Crystal record: InGaB2N4 (P1)

InGaB2N4 was derived from InGaB2P4 (Amm2; itself made from GaP by substitution) by rearranging the Ga and In atoms into a pattern of space group P1, then replacing P by N.

Structure relaxed by r2SCAN in the program VASP. Also run on that structure: the hybrid HSE06 (VASP). Relaxed separately: PBEsol (VASP).

Computing times, on virtual CPUs of a shared Intel Xeon server
Method | k-points | One run
r2SCAN (VASP) | 4×4×4 | 3.6 min on 6 CPUs
PBEsol (VASP) | 4×4×4 | 3.4 min on 4 CPUs
HSE06 (VASP) | 2×2×2 | 4.6 min on 16 CPUs
One run is the wall time to compute the 24-atom cell from scratch, at fixed geometry with those k-points, plus any analysis of its bands, orbitals and charges, which differs between methods.

Triclinic, P1 (No. 1), with a = 6.031 Å, b = 6.034 Å, c = 6.452 Å, α = 102.4°, β = 102.4°, γ = 94.7°
B (0.499, 0.995, 0.000), (0.834, 0.333, 0.342), (0.162, 0.666, 0.669), (0.331, 0.830, 0.322), (0.671, 0.166, 0.671), (0.001, 0.504, 0.003)
N (0.810, 0.520, 0.169), (0.148, 0.836, 0.488), (0.500, 0.181, 0.844), (0.262, 0.575, 0.156), (0.595, 0.908, 0.488), (0.925, 0.238, 0.850), (0.420, 0.734, 0.838), (0.772, 0.063, 0.170), (0.083, 0.418, 0.503), (0.317, 0.002, 0.156), (0.666, 0.330, 0.505), (0.996, 0.687, 0.844)
Ga (0.501, 0.501, 0.000), (0.832, 0.832, 0.331), (0.000, 0.999, 0.005)
In (0.165, 0.165, 0.671), (0.333, 0.332, 0.333), (0.668, 0.668, 0.666)

Property | r2SCAN | HSE06 | PBEsol
Band gap (eV) | 2.24 | 3.18 | 1.83
Formation energy (eV/atom) | −0.341 | n/a | −0.355
Volume per atom (Å³) | 9.25 | n/a | 9.15
Harmonic-mean electron mass (m_e) | 0.293 | n/a | 0.296

In r2SCAN the gap is direct; the valence edge is mainly N p; the conduction edge is mainly N s and N p.